Computed properties of Ti2Mo2C3 (R3m)

The starting structure is that of Ta4C3 (R3m), with Ta replaced by equal parts of Ti and Mo in one ordered arrangement.

How was it computed?
VASP relaxed the cell in PBEsol, with PBE PAW potentials (C, Ti_sv, Mo_sv), a 520 eV cutoff, Gaussian smearing of 0.1 eV. A copy was also relaxed with the machine-learned potential PET-OMat-S and r2SCAN (VASP).

Computing times, on virtual CPUs of a shared server
Method | k-points | One run
PBEsol (VASP) | 15×15×15 | 3.1 min on 4 CPUs
r2SCAN (VASP) | 15×15×15 | 2.7 min on 16 CPUs
PET-OMat-S | n/a | under 1 s on 1 CPU
One run is the wall time to compute the 7-atom cell from scratch, at fixed geometry with those k-points, plus any analysis of its bands, orbitals and charges, which differs between methods.

The density of states is a broadened average over interpolated bands, and can be 20% or more from the value at the Fermi level itself. The formation energy's elemental references include diamond-cubic C.

Where are the atoms?
The crystal is trigonal (R3m). Its primitive cell in POSCAR format:
Ti2Mo2C3
1.0
-3.017 0 0
1.5085 -2.6128 0
1.5085 0.8709 9.8955
C Ti Mo
3 2 2
Direct
0.0085 0.5043 0.5128
0.9924 0.9962 0.9886
0.1674 0.0837 0.2511
0.2481 0.624 0.8721
0.4159 0.208 0.6239
0.7456 0.3728 0.1184
0.5921 0.796 0.3881

What does the calculation predict?
Property | PBEsol | PET-OMat-S | r2SCAN
Formation energy (eV/atom) | −0.404 | −0.370 | −0.420
Volume per atom (Å³) | 11.14 | 11.43 | 11.39
Bulk modulus (GPa) | n/a | 215 | n/a
Density of states at E_F (states/eV per atom) | 0.54 | n/a | 0.52

It has no band gap in PBEsol, and the states at the Fermi level are mainly Ti d and Mo d.

What is known of its stability?
At 0 K, PET-OMat-S finds it unstable, with imaginary vibration in a supercell of 28 atoms (down to 66i cm⁻¹).